Computed properties of CdBiS2I (C2/m)

This crystal was built from CdBiS2Br (C2/m) by replacing Br by I.

VASP relaxed the cell in r2SCAN, with PBE PAW potentials (S, Cd, I, Bi_d), a 450 eV cutoff, Gaussian smearing of 0.02 eV. A copy was also relaxed with PBEsol (VASP) and the machine-learned potential MACE-MPA-0.

Computing times, on virtual CPUs of a shared Intel Xeon server
Method | k-points | One run
r2SCAN (VASP) | 7×7×3 | not given
r2SCAN (GPAW) | 7×7×3 | 8.3 min on 8 CPUs
PBEsol (VASP) | 7×7×3 | not given
r2SCAN+rVV10 (VASP) | 7×7×3 | not given
MACE-MPA-0 | n/a | under 1 s on 1 CPU
One run is the wall time to compute the 10-atom cell from scratch, at fixed geometry with those k-points, plus any analysis of its bands, orbitals and charges, which differs between methods.

Spin-orbit coupling is left out of the properties listed below, though the crystal holds Bi and I. The formation energy's elemental references include the I2 molecule and the S8 molecule.

Band gap (eV): r2SCAN gives 1.90, PBEsol gives 1.50
Formation energy (eV/atom): r2SCAN gives −0.630, PBEsol gives −0.543, MACE-MPA-0 gives −0.515
Volume per atom (Å³): r2SCAN gives 27.53, PBEsol gives 26.11, MACE-MPA-0 gives 28.41
Bulk modulus (GPa): MACE-MPA-0 gives 26
Harmonic-mean electron mass (m_e): r2SCAN gives 0.337, PBEsol gives 0.274
Harmonic-mean hole mass (m_e): PBEsol gives 0.85

In r2SCAN the gap is indirect; the valence edge is mainly I p.

At 0 K, MACE-MPA-0 finds no imaginary vibration in a supercell of 40 atoms.

The crystal is monoclinic (C2/m). Its primitive cell in fractional coordinates:
a, b, c = 7.027, 7.027, 9.977 Å; α, β, γ = 92.71°, 92.71°, 34.03°
S 0.3562 0.3562 0.4446
S 0.9192 0.9192 0.7348
S 0.6438 0.6438 0.5554
S 0.0808 0.0808 0.2652
I 0.3605 0.3605 0.0767
I 0.6395 0.6395 0.9233
Cd 0 0 0.5
Cd 0 0 0
Bi 0.2896 0.2896 0.6821
Bi 0.7104 0.7104 0.3179

Bi has 5 S at 2.57 to 3.07 Å.